Relaxed structures: ZrTi3S8

Biaxial strain was applied to ZrTi3S8 in the (001) plane. Positive strain is tensile. Indices refer to the conventional cell of the ordered crystal (C222). On the tetragonal axes of the simpler crystal in which Ti and Zr aren't told apart, (001) is of the type {110}. The atoms and the rest of the lattice relaxed, so that the only stress is the imposed one.

ZrTi3S8 (C222), -0.5% biaxial strain in the (001) plane, relaxed in r2SCAN (VASP):
{"group": "C222", "cell": {"a": 6.885, "b": 10.5, "c": 6.952}, "sites": [["S", "4g", 0, 0.2401, 0], ["S", "4h", 0, 0.2715, 0.5], ["S", "8l", 0.2459, 0.4775, 0.7425], ["Ti", "2c", 0, 0.5, 0.5], ["Ti", "4k", 0.25, 0.25, 0.7495], ["Zr", "2a", 0, 0, 0]]}

ZrTi3S8 (C222), -0.5% biaxial strain in the (001) plane, relaxed in PBE (VASP):
{"group": "C222", "cell": {"a": 6.896, "b": 10.553, "c": 6.965}, "sites": [["S", "4g", 0, 0.24, 0], ["S", "4h", 0, 0.2718, 0.5], ["S", "8l", 0.246, 0.4774, 0.7425], ["Ti", "2c", 0, 0.5, 0.5], ["Ti", "4k", 0.25, 0.25, 0.7499], ["Zr", "2a", 0, 0, 0]]}

ZrTi3S8 (C222), -1% biaxial strain in the (001) plane, relaxed in r2SCAN (VASP):
{"group": "C222", "cell": {"a": 6.85, "b": 10.447, "c": 6.978}, "sites": [["S", "4g", 0, 0.2412, 0], ["S", "4h", 0, 0.2705, 0.5], ["S", "8l", 0.2461, 0.4785, 0.7423], ["Ti", "2c", 0, 0.5, 0.5], ["Ti", "4k", 0.25, 0.25, 0.7494], ["Zr", "2a", 0, 0, 0]]}

ZrTi3S8 (C222), -1% biaxial strain in the (001) plane, relaxed in PBE (VASP):
{"group": "C222", "cell": {"a": 6.861, "b": 10.5, "c": 6.991}, "sites": [["S", "4g", 0, 0.241, 0], ["S", "4h", 0, 0.2708, 0.5], ["S", "8l", 0.2461, 0.4784, 0.7424], ["Ti", "2c", 0, 0.5, 0.5], ["Ti", "4k", 0.25, 0.25, 0.7498], ["Zr", "2a", 0, 0, 0]]}

ZrTi3S8 (C222), -1.5% biaxial strain in the (001) plane, relaxed in r2SCAN (VASP):
{"group": "C222", "cell": {"a": 6.816, "b": 10.395, "c": 7.003}, "sites": [["S", "4g", 0, 0.2422, 0], ["S", "4h", 0, 0.2695, 0.5], ["S", "8l", 0.2462, 0.4796, 0.7421], ["Ti", "2c", 0, 0.5, 0.5], ["Ti", "4k", 0.25, 0.25, 0.7493], ["Zr", "2a", 0, 0, 0]]}

ZrTi3S8 (C222), -1.5% biaxial strain in the (001) plane, relaxed in PBE (VASP):
{"group": "C222", "cell": {"a": 6.827, "b": 10.447, "c": 7.017}, "sites": [["S", "4g", 0, 0.2421, 0], ["S", "4h", 0, 0.2697, 0.5], ["S", "8l", 0.2463, 0.4795, 0.7422], ["Ti", "2c", 0, 0.5, 0.5], ["Ti", "4k", 0.25, 0.25, 0.7497], ["Zr", "2a", 0, 0, 0]]}

ZrTi3S8 (C222), -1.5% biaxial strain in the (001) plane, other dimensions held, relaxed in r2SCAN (VASP):
{"group": "C222", "cell": {"a": 6.816, "b": 10.395, "c": 6.927}, "sites": [["S", "4g", 0, 0.2424, 0], ["S", "4h", 0, 0.2692, 0.5], ["S", "8l", 0.2459, 0.4798, 0.7423], ["Ti", "2c", 0, 0.5, 0.5], ["Ti", "4k", 0.25, 0.25, 0.7493], ["Zr", "2a", 0, 0, 0]]}

ZrTi3S8 (C222), -1.5% biaxial strain in the (001) plane, other dimensions held, relaxed in PBE (VASP):
{"group": "C222", "cell": {"a": 6.827, "b": 10.447, "c": 6.938}, "sites": [["S", "4g", 0, 0.2424, 0], ["S", "4h", 0, 0.2694, 0.5], ["S", "8l", 0.246, 0.4797, 0.7423], ["Ti", "2c", 0, 0.5, 0.5], ["Ti", "4k", 0.25, 0.25, 0.7497], ["Zr", "2a", 0, 0, 0]]}
